Computed properties of Hg5ZnP2BiAs (Amm2)

Hg5ZnP2BiAs was modelled from Cd5ZnP2As2 (Cmm2; itself made from Cd3As2 by substitution) by replacing 50% of the As by Bi in an ordered pattern, then replacing Cd by Hg.

How was it computed?
We optimised the atoms and lattice with plane-wave PBEsol in VASP, keeping the symmetry. For comparison we relaxed it with the machine-learned potential PET-MAD-S 1.6.

Computing times, on virtual CPUs of a shared server
Method | k-points | One run
PBEsol (VASP) | 5×5×5 | 3.8 min on 2 CPUs
r2SCAN+D3(BJ) (VASP) | 5×5×5 | 7.2 min on 12 CPUs
HSE06 (VASP) | 3×3×3 | 13 min on 8 CPUs
PET-MAD-S 1.6 | n/a | under 1 s on 1 CPU
One run is the wall time to compute the 10-atom cell from scratch, at fixed geometry with those k-points, plus any analysis of its bands, orbitals and charges, which differs between methods.

A machine-learned potential finds that this structure, once disturbed, distorts and gains at least 71 meV per atom. The density of states is a broadened average over interpolated bands, and can be 20% or more from the value at the Fermi level itself. The formation energy's elemental references include orthorhombic P.

Where are the atoms?
The crystal is orthorhombic (Amm2). Its primitive cell in JSON:
{"lattice_angstrom": [[-4.074, 0.0, 4.1848], [-4.074, 0.0, -4.1848], [0.0, -7.254, 0.0]], "species": ["P", "P", "Zn", "Bi", "As", "Hg", "Hg", "Hg", "Hg", "Hg"], "fractional": [[0.7295, 0.7184, 0.7], [0.2816, 0.2705, 0.7], [0.015, 0.985, 0.7], [0.1291, 0.8709, 0.2], [0.7824, 0.2176, 0.2], [0.4739, 0.5261, 0.2], [0.522, 0.9777, 0.4655], [0.0223, 0.478, 0.9345], [0.522, 0.9777, 0.9345], [0.0223, 0.478, 0.4655]]}

What does the calculation predict?
Method | Formation energy (eV/atom) | Volume per atom (Å³) | Density of states at E_F (states/eV per atom)
PBEsol | 0.171 | 24.73 | 0.17
PET-MAD-S 1.6 | 0.174 | 26.74 | n/a

It has no band gap in PBEsol. With 7×7×6 k-points in place of 5×5×5, PBEsol gives a density of states at E_F of 0.22 states/eV per atom.

What is known of its stability?
At 0 K, PET-MAD-S 1.6 finds it unstable, with imaginary vibration at the zone centre (down to 54i cm⁻¹). In PBEsol it is unstable against its elements.